Relaxed structures: HfVSe4

Films of HfVSe4 with (001) faces were cut to different thicknesses. Each has the bulk's composition, and bare surfaces. Indices refer to the conventional cell of the ordered crystal (P21/c). The in-plane lattice was held at the bulk's, and all atoms relaxed.

The (001) surface of HfVSe4 (P21/c), 6.0 Å film, spin-polarized, relaxed in PBEsol:
12
Lattice="6.6804 0 0 0 6.4209 0 0 0 17.4407" pbc="T T F"
Se 2.999 5.375 6.459
Se 6.215 4.161 6.659
Se 1.994 2.18 7.363
V 4.09 3.565 7.495
Se 5.253 1.064 7.729
Hf 0.84 6.129 7.668
Se 4.249 4.275 9.712
Hf 1.982 2.918 9.772
V 5.413 0.354 9.946
Se 0.828 5.391 10.077
Se 3.287 0.95 10.782
Se 6.503 2.164 10.982

The (001) surface of HfVSe4 (P21/c), 8.9 Å film, spin-polarized, relaxed in PBEsol:
18
Lattice="6.6804 0 0 0 6.4209 0 0 0 20.4229" pbc="T T F"
Se 6.122 4.06 6.531
Se 2.957 5.333 6.492
Hf 0.666 6.163 7.376
V 4.004 3.444 7.473
Se 1.91 2.202 7.743
Se 5.163 1.032 7.908
Se 4.428 4.219 9.613
Se 0.972 5.497 9.738
V 5.457 0 10.211
Hf 2.116 3.21 10.211
Se 3.26 0.924 10.685
Se 6.485 2.202 10.81
Se 5.75 5.389 12.515
Se 2.323 4.218 12.68
V 0.228 2.977 12.95
Hf 3.567 0.258 13.047
Se 1.276 1.088 13.931
Se 4.791 2.361 13.892

The (001) surface of HfVSe4 (P21/c), 11.9 Å film, spin-polarized, relaxed in PBEsol:
24
Lattice="6.6804 0 0 0 6.4209 0 0 0 23.4051" pbc="T T F"
Se 6.108 4.079 6.526
Se 2.929 5.355 6.498
Hf 0.638 6.194 7.395
V 4.006 3.485 7.463
Se 1.925 2.204 7.669
Se 5.136 1.064 7.939
Se 4.379 4.253 9.59
Se 0.934 5.504 9.742
Hf 2.031 3.142 10.146
V 5.393 0.08 10.267
Se 3.199 0.91 10.869
Se 6.448 2.254 10.915
Se 2.444 4.121 12.536
Se 5.876 5.465 12.49
V 0.251 3.291 13.138
Hf 3.613 6.352 13.26
Se 4.71 2.293 13.663
Se 1.265 1.043 13.815
Se 0.508 4.275 15.467
Se 3.719 5.415 15.736
V 1.638 0.275 15.942
Hf 5.006 2.984 16.01
Se 6.216 0.869 16.879
Se 2.714 2.144 16.908
